Computed properties of Li2PtP2O7 (Imma)

Li2PtP2O7 was built from Li2PdP2O7 (Imma) by replacing Pd by Pt.

Quantum ESPRESSO relaxed the cell in PBE, with GBRV 1.5 ultrasoft PBE pseudopotentials, cutoffs of 45 Ry for the orbitals and 360 Ry for the density, and Gaussian smearing of 0.02 eV. That geometry also served for the hybrid HSE06@PBE (GPAW) and rSCAN (VASP). A copy was also relaxed with the machine-learned potential PET-OMat-S.

Computing times, on virtual CPUs of a shared server
Method | k-points | One run
PBE (Quantum ESPRESSO) | 3×3×3 | 4.2 min on 8 CPUs
rSCAN (VASP) | 3×3×3 | not given
HSE06@PBE (GPAW) | 2×2×2 | not given
PET-OMat-S | n/a | under 1 s on 1 CPU
One run is the wall time to compute the 24-atom cell from scratch, at fixed geometry with those k-points, plus any analysis of its bands, orbitals and charges, which differs between methods.

Spin-orbit coupling is left out of the properties listed below, though the crystal holds Pt. The formation energy's elemental references include orthorhombic P.

The crystal is orthorhombic, Imma (No. 74), with a = 6.503 Å, b = 13.214 Å, c = 7.340 Å. Its sites are Li 8g (1/4, 0.0179, 1/4); O 16j (0.300, 0.1340, 0.069), 4e (0, 1/4, 0.646), 8h (0, 0.0599, 0.695); P 8h (0, 0.1399, 0.548); Pt 4c (1/4, 1/4, 1/4). Li has 4 O at 1.97 to 2.06 Å; P has 4 O at 1.51 to 1.62 Å; Pt has 4 O at 2.05 Å.

Property | Method and value
Band gap (eV) | PBE gives 1.05, HSE06@PBE gives 2.57, rSCAN gives 1.35
Formation energy (eV/atom) | PBE gives −1.946
Volume per atom (Å³) | PBE gives 13.14, PET-OMat-S gives 13.03
Bulk modulus (GPa) | PET-OMat-S gives 35
Harmonic-mean electron mass (m_e) | PBE gives 3.063, rSCAN gives 3.177

In PBE the gap is nearly direct; the valence edge is mainly Pt d; the conduction edge is mainly Pt d and O p.

At 0 K, PET-OMat-S finds no imaginary vibration in a supercell of 48 atoms.